Relaxed structures: SnSiO4

Shear strain was applied to SnSiO4 between [100] and [001]. The strain is the decrease of the right angle between them, in hundredths of a radian. Indices refer to the conventional cell of the ordered crystal (Cmmm). On the tetragonal axes of the simpler crystal in which Si and Sn aren't told apart, [001] is of the type <001> and [100] is of the type <110>. Only the atoms relaxed in the strained cells.

SnSiO4 (Cmmm), +1.8% shear strain between [100] and [001], relaxed in PBE (VASP):
{"group": "C2/m", "cell": {"a": 6.328, "b": 6.506, "c": 2.979, "beta": 91.03}, "sites": [["O", "4h", 0, 0.1765, 0.5], ["O", "4i", 0.2195, 0.5, 0.002], ["Si", "2a", 0, 0, 0], ["Sn", "2d", 0, 0.5, 0.5]]}

SnSiO4 (Cmmm), +3.6% shear strain between [100] and [001], relaxed in PBE (VASP):
{"group": "C2/m", "cell": {"a": 6.329, "b": 6.506, "c": 2.98, "beta": 92.06}, "sites": [["O", "4h", 0, 0.1766, 0.5], ["O", "4i", 0.2196, 0.5, 0.004], ["Si", "2a", 0, 0, 0], ["Sn", "2d", 0, 0.5, 0.5]]}

SnSiO4 (Cmmm), +5.4% shear strain between [100] and [001], relaxed in PBE (VASP):
{"group": "C2/m", "cell": {"a": 6.33, "b": 6.506, "c": 2.98, "beta": 93.09}, "sites": [["O", "4h", 0, 0.1767, 0.5], ["O", "4i", 0.2198, 0.5, 0.006], ["Si", "2a", 0, 0, 0], ["Sn", "2d", 0, 0.5, 0.5]]}
